Relaxed structures: AgGaO2

In AgGaO2, one Ga atom in 8 was replaced by Zn, Ge or Cd. All runs used one cell of 32 atoms, in which the atoms and the lattice relaxed.

AgGaO2 (Pna21), relaxed in r2SCAN+D3(BJ)-ATM:
{"group": "Pna2_1", "cell": {"a": 5.485, "b": 7.152, "c": 5.507}, "sites": [["Ag", "4a", 0.0486, 0.1337, 0.0037], ["Ga", "4a", 0.065, 0.6244, 0.0043], ["O", "4a", 0.0398, 0.5797, 0.3322], ["O", "4a", 0.1115, 0.1644, 0.4295]]}

Zn substituting for Ga in AgGaO2 (Pna21), 1 in 8, spin-polarized, relaxed in r2SCAN:
32
Lattice="5.5156 -0.0703 5.4669 -5.5615 0.132 5.5123 -5.4112 -7.034 -0.016" pbc="T T T"
O -2.047 -4.754 2.179
O -4.85 -5.893 2.46
Ga -3.05 -6.2 2.737
Ag -2.913 -2.669 2.677
Ga -5.816 -4.348 2.82
Ag -0.369 -1.067 2.895
O -0.283 -4.181 4.535
O -2.79 -6.453 4.55
O -8.417 -6.328 4.575
O -5.822 -4.02 4.648
O 2.232 -2.368 5.032
O -3.402 -2.267 5.053
O -0.646 -1.007 5.172
Ag -2.489 -4.325 5.348
Ag -8.19 -4.236 5.343
Ag -5.009 -6.03 5.489
Zn 0.353 -2.634 5.526
Ga -5.174 -2.532 5.524
Ga 3.197 -0.89 5.513
Ga -2.423 -0.77 5.531
Ag 0.423 -6.066 5.558
O -5.249 -2.857 7.338
O 2.957 -0.593 7.319
O -2.674 -0.524 7.341
O 0.374 -2.947 7.448
O -2.047 -4.684 7.729
O -4.84 -5.849 7.84
Ga -3.054 -6.152 8.213
Ga -5.852 -4.349 8.238
Ag -0.365 -0.957 8.197
Ag -2.981 -2.622 8.288
O -0.583 -1.047 10.626

Zn substituting for Ga in AgGaO2 (Pna21), 1 in 8, spin-polarized, relaxed in PBEsol:
32
Lattice="5.5021 -0.092 5.4424 -5.5775 0.1854 5.5176 -5.3625 -6.9139 -0.0222" pbc="T T T"
O -2.027 -4.669 2.121
O -4.848 -5.832 2.453
Ga -3.035 -6.108 2.713
Ag -2.87 -2.639 2.666
Ga -5.793 -4.258 2.808
Ag -0.408 -1.124 2.935
O -2.755 -6.322 4.538
O -0.316 -4.128 4.535
O -8.386 -6.155 4.578
O -5.843 -3.933 4.648
O 2.225 -2.332 4.989
O -3.393 -2.197 5.03
O -0.622 -0.924 5.17
Ag -2.533 -4.221 5.253
Ag -8.201 -4.091 5.293
Ag -4.913 -5.855 5.495
Zn 0.353 -2.579 5.51
Ga -5.171 -2.441 5.518
Ga 3.211 -0.875 5.509
Ga -2.405 -0.709 5.54
Ag 0.497 -5.934 5.558
O -5.211 -2.743 7.347
O 2.947 -0.607 7.322
O 0.425 -2.875 7.434
O -2.68 -0.506 7.355
O -2.035 -4.583 7.637
O -4.852 -5.76 7.824
Ga -3.051 -6.035 8.181
Ga -5.85 -4.241 8.233
Ag -0.435 -0.977 8.217
Ag -2.953 -2.601 8.289
O -0.581 -0.957 10.612

Zn substituting for Ga in AgGaO2 (Pna21), 1 in 8, spin-polarized, relaxed in r2SCAN+D3(BJ)-ATM:
32
Lattice="5.4889 -0.0771 5.445 -5.5419 0.1435 5.4976 -5.3766 -7.0153 -0.0153" pbc="T T T"
O -2.035 -4.746 2.157
O -4.831 -5.884 2.465
Ga -3.031 -6.189 2.728
Ag -2.884 -2.666 2.667
Ga -5.787 -4.333 2.812
Ag -0.361 -1.078 2.891
O -2.761 -6.432 4.538
O -0.281 -4.173 4.519
O -8.37 -6.297 4.566
O -5.809 -3.999 4.636
O 2.224 -2.363 5.008
O -3.386 -2.25 5.027
O -0.636 -0.993 5.164
Ag -2.488 -4.305 5.321
Ag -8.169 -4.209 5.318
Ag -4.974 -5.995 5.469
Ag 0.428 -6.046 5.547
Zn 0.35 -2.626 5.506
Ga -5.153 -2.514 5.505
Ga 3.186 -0.888 5.496
Ga -2.412 -0.758 5.516
O -5.218 -2.843 7.317
O 2.94 -0.6 7.3
O -2.677 -0.522 7.322
O 0.382 -2.942 7.423
O -2.039 -4.675 7.687
O -4.824 -5.839 7.817
Ga -3.04 -6.139 8.184
Ga -5.826 -4.334 8.21
Ag -0.372 -0.963 8.174
Ag -2.957 -2.622 8.258
O -0.578 -1.032 10.596

Ge substituting for Ga in AgGaO2 (Pna21), 1 in 8, relaxed in r2SCAN:
32
Lattice="5.5375 0.0322 5.5118 -5.5384 -0.0353 5.5129 -5.5805 -7.2213 0.0026" pbc="T T T"
O -4.879 -5.986 2.275
O -2.144 -4.782 2.439
Ag -0.254 -0.853 2.705
Ga -3.131 -6.309 2.785
Ga -5.903 -4.539 2.753
Ag -3.085 -2.658 2.82
O -8.517 -6.652 4.612
O -3.114 -6.649 4.599
O -5.738 -4.204 4.551
O -0.203 -4.135 4.629
O -0.654 -1.295 5.099
O -3.445 -2.407 5.152
O 2.009 -2.396 5.156
Ag 0.245 -6.365 5.48
Ag -2.568 -4.581 5.531
Ga -5.224 -2.739 5.539
Ge 0.31 -2.713 5.531
Ag -5.325 -6.282 5.574
Ag -7.929 -4.604 5.582
Ga -2.444 -0.918 5.56
Ga 3.055 -0.876 5.552
O 0.153 -3.01 7.262
O -5.358 -3.019 7.361
O -2.479 -0.595 7.37
O 2.966 -0.58 7.363
O -4.899 -5.982 7.906
O -2.137 -4.808 7.866
Ga -3.124 -6.305 8.31
Ga -5.903 -4.495 8.296
Ag -3.069 -2.679 8.252
Ag -0.234 -0.881 8.316
O -0.742 -1.264 10.593

Ge substituting for Ga in AgGaO2 (Pna21), 1 in 8, relaxed in PBEsol:
32
Lattice="5.5239 0.1 5.5065 -5.5222 -0.1025 5.5049 -5.6535 -7.217 0.0009" pbc="T T T"
O -4.944 -5.983 2.222
O -2.246 -4.701 2.453
Ga -5.974 -4.548 2.75
Ag -0.185 -0.813 2.678
Ga -3.196 -6.268 2.779
Ag -3.21 -2.588 2.848
O -8.658 -6.671 4.628
O -3.226 -6.601 4.605
O -5.761 -4.265 4.555
O -0.219 -4.13 4.621
O -0.664 -1.278 5.026
O -3.413 -2.488 5.171
O 2.022 -2.394 5.173
Ag -5.423 -6.34 5.547
Ag 0.088 -6.333 5.47
Ga -5.211 -2.797 5.525
Ge 0.299 -2.692 5.516
Ga 3.044 -0.84 5.55
Ag -7.886 -4.728 5.605
Ag -2.506 -4.646 5.561
Ga -2.453 -0.949 5.554
O 0.091 -2.95 7.259
O -5.404 -3.029 7.352
O -2.421 -0.632 7.375
O 3.028 -0.549 7.375
O -4.964 -5.985 7.825
O -2.238 -4.728 7.889
Ga -3.194 -6.268 8.304
Ga -5.971 -4.509 8.275
Ag -3.184 -2.61 8.271
Ag -0.184 -0.837 8.291
O -0.741 -1.263 10.518

Ge substituting for Ga in AgGaO2 (Pna21), 1 in 8, relaxed in r2SCAN+D3(BJ)-ATM:
32
Lattice="5.5159 0.0463 5.4918 -5.5177 -0.0497 5.4938 -5.5777 -7.2242 0.0032" pbc="T T T"
O -4.873 -5.983 2.25
O -2.156 -4.773 2.44
Ga -5.895 -4.544 2.745
Ag -0.234 -0.838 2.693
Ga -3.133 -6.306 2.775
Ag -3.09 -2.651 2.813
O -5.717 -4.22 4.539
O -8.514 -6.659 4.603
O -3.133 -6.646 4.587
O -0.203 -4.137 4.616
O -3.432 -2.418 5.142
O 2.001 -2.394 5.145
O -0.658 -1.3 5.065
Ag 0.202 -6.367 5.452
Ag -5.344 -6.305 5.548
Ag -2.56 -4.591 5.514
Ga -5.208 -2.754 5.521
Ge 0.302 -2.712 5.511
Ga -2.441 -0.924 5.542
Ga 3.038 -0.869 5.533
Ag -7.905 -4.623 5.568
O 0.135 -2.998 7.241
O -5.355 -3.021 7.34
O -2.457 -0.601 7.35
O 2.965 -0.572 7.342
O -2.148 -4.798 7.845
O -4.895 -5.98 7.863
Ag -3.072 -2.671 8.228
Ga -3.126 -6.299 8.282
Ga -5.895 -4.499 8.267
Ag -0.211 -0.87 8.28
O -0.746 -1.272 10.54

Cd substituting for Ga in AgGaO2 (Pna21), 1 in 8, spin-polarized, relaxed in r2SCAN:
32
Lattice="5.6011 -0.1136 5.529 -5.5993 0.1499 5.5292 -5.4326 -7.0113 -0.0233" pbc="T T T"
O -2.034 -4.772 2.158
O -4.846 -5.871 2.552
Ag -2.887 -2.683 2.705
Ga -3.036 -6.198 2.766
Ga -5.848 -4.34 2.915
Ag -0.393 -1.104 2.855
O -0.34 -4.349 4.52
O -2.719 -6.477 4.572
O -8.594 -6.304 4.555
O -5.883 -4.017 4.745
O 2.459 -2.409 4.968
O -3.403 -2.284 5.113
O -0.725 -0.821 5.091
Ag -8.225 -4.231 5.341
O -6.064 -0.925 5.255
Ag -2.503 -4.342 5.362
Ag -4.905 -5.995 5.508
Ga -2.489 -0.718 5.53
Cd 0.382 -2.605 5.581
Ga -5.188 -2.52 5.575
Ga 3.335 -0.92 5.556
Ag 0.521 -6.009 5.741
O -5.238 -2.87 7.396
O 2.984 -0.644 7.352
O -2.699 -0.509 7.352
O 0.449 -2.939 7.714
O -4.817 -5.86 7.82
O -1.971 -4.735 7.811
Ga -3.039 -6.179 8.248
Ga -5.872 -4.391 8.233
Ag -2.904 -2.644 8.21
Ag -0.4 -0.935 8.327

Cd substituting for Ga in AgGaO2 (Pna21), 1 in 8, spin-polarized, relaxed in PBEsol (doubtful):
32
Lattice="5.597 -0.1402 5.5011 -5.6112 0.1896 5.5176 -5.3921 -6.8962 -0.024" pbc="T T T"
O -2.007 -4.705 2.111
O -4.838 -5.827 2.534
Ag -2.837 -2.675 2.656
Ga -3.017 -6.115 2.764
Ga -5.824 -4.269 2.897
Ag -0.408 -1.181 2.923
O -0.348 -4.315 4.516
O -2.702 -6.338 4.585
O -8.56 -6.134 4.568
O -5.916 -3.937 4.736
O 2.439 -2.356 4.906
O -3.403 -2.208 5.062
O -0.698 -0.752 5.096
O -6.057 -0.824 5.231
Ag -2.524 -4.212 5.269
Ag -8.251 -4.073 5.272
Ag -4.845 -5.816 5.499
Ga -5.189 -2.432 5.549
Ga 3.346 -0.904 5.548
Ga -2.47 -0.664 5.534
Cd 0.382 -2.565 5.566
Ag 0.578 -5.882 5.747
O -5.199 -2.776 7.383
O 2.996 -0.683 7.358
O -2.69 -0.511 7.366
O -1.947 -4.666 7.72
O 0.515 -2.893 7.694
O -4.817 -5.803 7.797
Ga -3.028 -6.092 8.219
Ga -5.854 -4.31 8.21
Ag -2.868 -2.651 8.159
Ag -0.46 -0.976 8.309

Cd substituting for Ga in AgGaO2 (Pna21), 1 in 8, spin-polarized, relaxed in r2SCAN+D3(BJ)-ATM:
32
Lattice="5.5767 -0.115 5.5058 -5.5801 0.1605 5.5114 -5.4035 -6.9952 -0.0266" pbc="T T T"
O -2.024 -4.763 2.135
O -4.828 -5.859 2.551
Ag -2.863 -2.683 2.697
Ga -3.02 -6.185 2.753
Ag -0.385 -1.112 2.844
Ga -5.824 -4.325 2.903
O -8.557 -6.274 4.54
O -0.331 -4.341 4.5
O -2.697 -6.455 4.555
O -5.87 -3.999 4.73
O 2.452 -2.4 4.946
O -3.387 -2.269 5.085
O -0.719 -0.808 5.072
O -6.034 -0.905 5.239
Ag -2.492 -4.322 5.335
Ag -8.205 -4.205 5.314
Ag -4.881 -5.971 5.482
Ga 3.324 -0.914 5.538
Ga -2.481 -0.705 5.511
Cd 0.377 -2.594 5.558
Ga -5.167 -2.504 5.551
Ag 0.516 -5.993 5.727
O 2.97 -0.645 7.33
O -2.699 -0.503 7.33
O -5.209 -2.854 7.369
O 0.452 -2.927 7.686
O -4.801 -5.846 7.786
O -1.963 -4.721 7.764
Ga -3.027 -6.162 8.213
Ga -5.846 -4.374 8.198
Ag -2.885 -2.639 8.179
Ag -0.405 -0.932 8.296
